HfZrTi2N4 (Cmmm)

The starting structure is that of HfN (Fm-3m), with 1/2 of the Hf replaced by Ti and 1/4 of the Hf replaced by Zr in one ordered arrangement.

How was it computed?
The geometry is from r2SCAN (VASP, 520 eV cutoff) under symmetry constraints. Values from PBE (Quantum ESPRESSO), the machine-learned potential PET-OMAD-S and PW91 (VASP) follow a separate relaxation.

Computing times, on virtual CPUs of a shared server
Method | k-points | One run
r2SCAN (VASP) | 7×7×12 | not given
r2SCAN (GPAW) | 7×7×12 | not given
PBE (Quantum ESPRESSO) | 7×7×12 | 1.7 min on 4 CPUs
PW91 (VASP) | 7×7×12 | not given
TPSS (Quantum ESPRESSO) | 7×7×12 | 4.2 min on 16 CPUs
PET-OMAD-S | n/a | under 1 s on 1 CPU
One run is the wall time to compute the 8-atom cell from scratch, at fixed geometry with those k-points, plus any analysis of its bands, orbitals and charges, which differs between methods.

The density of states is a broadened average over interpolated bands, and can be 20% or more from the value at the Fermi level itself.

What does the calculation predict?
Formation energy (eV/atom): r2SCAN gives −1.939, PBE gives −1.694, PET-OMAD-S gives −1.911, PW91 gives −1.743
Volume per atom (Å³): r2SCAN gives 10.80, PBE gives 10.90, PET-OMAD-S gives 10.55, PW91 gives 10.91
Bulk modulus (GPa): PET-OMAD-S gives 265
Density of states at E_F (states/eV per atom): r2SCAN gives 0.41, PBE gives 0.43, PW91 gives 0.44

It has no band gap in r2SCAN, and the states at the Fermi level are mainly Ti d.

What is known of its stability?
At 0 K, PET-OMAD-S finds no imaginary vibration in a supercell of 64 atoms.

Where are the atoms?
The crystal is orthorhombic (Cmmm). Its primitive cell in fractional coordinates:
a, b, c = 5.41, 5.41, 3.127 Å; α, β, γ = 90°, 90°, 109.32°
N 0.7474 0.2526 0
N 0.7442 0.7442 0.5
N 0.2558 0.2558 0.5
N 0.2526 0.7474 0
Ti 0 0.5 0.5
Ti 0.5 0 0.5
Zr 0 0 0
Hf 0.5 0.5 0